Relaxed structures: InAlP2

Biaxial strain was applied to InAlP2 in the (001) plane. Positive strain is tensile. The atoms and the rest of the lattice relaxed, so that the only stress is the imposed one.

InAlP2 (P-4m2), -0.5% biaxial strain in the (001) plane, relaxed in PBEsol (VASP):
{"group": "P-4m2", "cell": {"a": 3.99, "c": 5.693}, "sites": [["Al", "1a", 0, 0, 0], ["In", "1c", 0.5, 0.5, 0.5], ["P", "2g", 0, 0.5, 0.2283]]}

InAlP2 (P-4m2), -1% biaxial strain in the (001) plane, relaxed in PBEsol (VASP):
{"group": "P-4m2", "cell": {"a": 3.97, "c": 5.724}, "sites": [["Al", "1a", 0, 0, 0], ["In", "1c", 0.5, 0.5, 0.5], ["P", "2g", 0, 0.5, 0.2285]]}

InAlP2 (P-4m2), -1.5% biaxial strain in the (001) plane, relaxed in PBEsol (VASP):
{"group": "P-4m2", "cell": {"a": 3.95, "c": 5.755}, "sites": [["Al", "1a", 0, 0, 0], ["In", "1c", 0.5, 0.5, 0.5], ["P", "2g", 0, 0.5, 0.2287]]}

InAlP2 (P-4m2), -1.5% biaxial strain in the (001) plane, other dimensions held, relaxed in PBEsol (VASP):
{"group": "P-4m2", "cell": {"a": 3.95, "c": 5.66}, "sites": [["Al", "1a", 0, 0, 0], ["In", "1c", 0.5, 0.5, 0.5], ["P", "2g", 0, 0.5, 0.2282]]}
